Relaxed structures: WMoSeTe3

In WMoSeTe3, a fraction x of the Te atoms was replaced by S. Every composition used one cell of 6 atoms with 3 of these sites, and the atoms and the lattice relaxed.

WMoSeTe3 (P3m1), relaxed in rev-vdW-DF2 (VASP):
{"group": "P3m1", "cell": {"a": 3.474, "c": 13.843}, "sites": [["Mo", "1b", "1/3", "2/3", 0.2543], ["Se", "1b", "1/3", "2/3", 0.6232], ["Te", "1b", "1/3", "2/3", 0.874], ["Te", "1c", "2/3", "1/3", 0.1216], ["Te", "1c", "2/3", "1/3", 0.3872], ["W", "1c", "2/3", "1/3", 0.7397]]}

WMoSeTe2S (P3m1), relaxed in rev-vdW-DF2 (VASP):
{"group": "P3m1", "cell": {"a": 3.383, "c": 13.316}, "sites": [["Mo", "1b", "1/3", "2/3", 0.2361], ["S", "1c", "2/3", "1/3", 0.126], ["Se", "1b", "1/3", "2/3", 0.6231], ["Te", "1b", "1/3", "2/3", 0.8892], ["Te", "1c", "2/3", "1/3", 0.379], ["W", "1c", "2/3", "1/3", 0.7465]]}

WMoSeTeS2 (P3m1), relaxed in rev-vdW-DF2 (VASP):
{"group": "P3m1", "cell": {"a": 3.289, "c": 12.922}, "sites": [["Mo", "1b", "1/3", "2/3", 0.2662], ["S", "1b", "1/3", "2/3", 0.8678], ["S", "1c", "2/3", "1/3", 0.382], ["Se", "1b", "1/3", "2/3", 0.618], ["Te", "1c", "2/3", "1/3", 0.1161], ["W", "1c", "2/3", "1/3", 0.7499]]}

WMoSeS3 (P3m1), relaxed in rev-vdW-DF2 (VASP):
{"group": "P3m1", "cell": {"a": 3.201, "c": 12.531}, "sites": [["Mo", "1b", "1/3", "2/3", 0.2475], ["S", "1b", "1/3", "2/3", 0.8815], ["S", "1c", "2/3", "1/3", 0.123], ["S", "1c", "2/3", "1/3", 0.3717], ["Se", "1b", "1/3", "2/3", 0.6189], ["W", "1c", "2/3", "1/3", 0.7574]]}
